Crystal record: NaLaCrO4 (P4/nmm)

The starting structure is that of KLaTiO4 (P4/nmm), with Ti replaced by Cr, and K replaced by Na.

VASP relaxed the atoms and the lattice in PBE+U, with PBE PAW potentials (O, Na_pv, Cr_pv, La), a 520 eV cutoff, Gaussian smearing of 0.05 eV, U = 3.7 eV on Cr d and 6×6×2 k-points along the computed cell's own vectors. r2SCAN was run once at that geometry, with no U, from the same starting spins. Its potential for Cr has the 3p shell in the core. The spins are collinear and spin–orbit coupling is left out, so no moment has an orbital part. An atom's moment is the part within a sphere round it, so the atoms' moments needn't add up to the cell's. In a test, such moments on V to Ni lay typically 0.2 to 0.4 μB from measured ordered moments. In a test, a search of spin orders like the one below ended with antiparallel spins for three in four known antiferromagnets, and with parallel ones for seven in eight ferromagnets.

Computing times, on virtual CPUs of a shared server
Method | k-points | Work | Runs | Total CPU time
PBE+U (VASP) | 6×6×2 | 1 cell of 14 atoms, relaxed | 15 | 8 h
r2SCAN (VASP) | 6×6×2 | 1 cell of 14 atoms, fixed geometry | 1 | 2.5 h
A total includes any relaxation, mostly from another method's geometry, and further runs for band edges, spin states, other properties or references, whose cells and meshes can differ.

The PBE+U formation energy is against the pure elements, each relaxed by the same method but with no U on Cr. It includes the fitted corrections of Wang et al. (2021) that the Materials Project uses: −0.687 eV for each O and −1.999 eV for each Cr. In a test on known compounds, such values lay typically 0.05 eV per atom from measured enthalpies, and over 0.18 in one case of ten. It doesn't show whether the crystal is stable against other compounds.

The crystal is tetragonal (P4/nmm). Its 14-atom cell in extended XYZ format, in Å:
14
Lattice="3.7974 0 0 0 3.7974 0 0 0 12.7087" pbc="T T T"
O 0.003 3.79 3.074
O 1.901 1.891 3.074
O 1.901 1.891 9.611
O 0.003 3.79 9.611
O 0.003 1.891 7.504
O 1.901 3.79 5.181
O 0.003 1.891 11.73
O 1.901 3.79 0.955
Na 0.003 1.891 5.183
Na 1.901 3.79 7.501
Cr 1.901 3.79 3.453
Cr 0.003 1.891 9.232
La 0.003 1.891 1.427
La 1.901 3.79 11.258

Spin moments in μB, in the same order of atoms:
PBE+U: −0.01 −0.01 −0.01 −0.01 −0.09 −0.09 −0.01 −0.01 0.00 0.00 2.08 2.08 0.01 0.01
r2SCAN: 0.00 0.00 0.00 0.00 −0.09 −0.09 −0.01 −0.01 0.00 0.00 2.02 2.02 0.01 0.01

Net spin moment of the 14-atom cell: PBE+U gives 4.00 μB, r2SCAN gives 4.00 μB
Formation energy: PBE+U gives −2.682 eV/atom
Volume: PBE+U gives 13.09 Å³ per atom

In PBE+U the state given has parallel spins, and a gap at the computed k-points. Its spins started with sizes of 4 μB on Cr. The crystal was first relaxed from a start with parallel spins, and two other patterns of signs were then tried at that geometry. The first state was taken further. The nearest other had antiparallel spins that cancel, and lay within 1 meV per atom of Cr of it, above or below. So small a difference leaves the true order open. While the symmetry was kept, the lowest of these states had partly filled d levels and no gap. So it was relaxed again with no symmetry, which lets the d orbitals fill otherwise. That lowered it by 26 meV per atom, and gave the structure and values here. The orders weren't compared again. Any distortions of under 0.02 Å were then averaged out.